Relaxed structures: InAl2N3

Biaxial strain was applied to InAl2N3 in the (0001) plane. Positive strain is tensile. Indices refer to the conventional cell of the ordered crystal (P3m1). The atoms and the rest of the lattice relaxed, so that the only stress is the imposed one.

InAl2N3 (P3m1), -3% biaxial strain in the (0001) plane, relaxed in PBEsol (Quantum ESPRESSO):
{"group": "P3m1", "cell": {"a": 3.13, "c": 8.125}, "sites": [["Al", "1b", "1/3", "2/3", 0.3475], ["Al", "1c", "2/3", "1/3", 0.6578], ["In", "1a", 0, 0, 0.0073], ["N", "1a", 0, 0, 0.2721], ["N", "1b", "1/3", "2/3", 0.5795], ["N", "1c", "2/3", "1/3", 0.8857]]}

InAl2N3 (P3m1), -1.5% biaxial strain in the (0001) plane, relaxed in PBEsol (Quantum ESPRESSO):
{"group": "P3m1", "cell": {"a": 3.179, "c": 8.067}, "sites": [["Al", "1b", "1/3", "2/3", 0.3466], ["Al", "1c", "2/3", "1/3", 0.6572], ["In", "1a", 0, 0, 0.0052], ["N", "1a", 0, 0, 0.2729], ["N", "1b", "1/3", "2/3", 0.5808], ["N", "1c", "2/3", "1/3", 0.8873]]}

InAl2N3 (P3m1), +1.5% biaxial strain in the (0001) plane, relaxed in PBEsol (Quantum ESPRESSO):
{"group": "P3m1", "cell": {"a": 3.276, "c": 7.955}, "sites": [["Al", "1b", "1/3", "2/3", 0.3449], ["Al", "1c", "2/3", "1/3", 0.6562], ["In", "1a", 0, 0, 0.0012], ["N", "1a", 0, 0, 0.2743], ["N", "1b", "1/3", "2/3", 0.583], ["N", "1c", "2/3", "1/3", 0.8905]]}

InAl2N3 (P3m1), +3% biaxial strain in the (0001) plane, relaxed in PBEsol (Quantum ESPRESSO):
{"group": "P3m1", "cell": {"a": 3.324, "c": 7.901}, "sites": [["Al", "1b", "1/3", "2/3", 0.3441], ["Al", "1c", "2/3", "1/3", 0.6558], ["In", "1a", 0, 0, 0.9992], ["N", "1a", 0, 0, 0.2748], ["N", "1b", "1/3", "2/3", 0.584], ["N", "1c", "2/3", "1/3", 0.8921]]}

InAl2N3 (P3m1), +3% biaxial strain in the (0001) plane, other dimensions held, relaxed in PBEsol (Quantum ESPRESSO):
{"group": "P3m1", "cell": {"a": 3.324, "c": 8.011}, "sites": [["Al", "1b", "1/3", "2/3", 0.3448], ["Al", "1c", "2/3", "1/3", 0.6566], ["In", "1a", 0, 0, 0.9999], ["N", "1a", 0, 0, 0.2741], ["N", "1b", "1/3", "2/3", 0.5832], ["N", "1c", "2/3", "1/3", 0.8913]]}
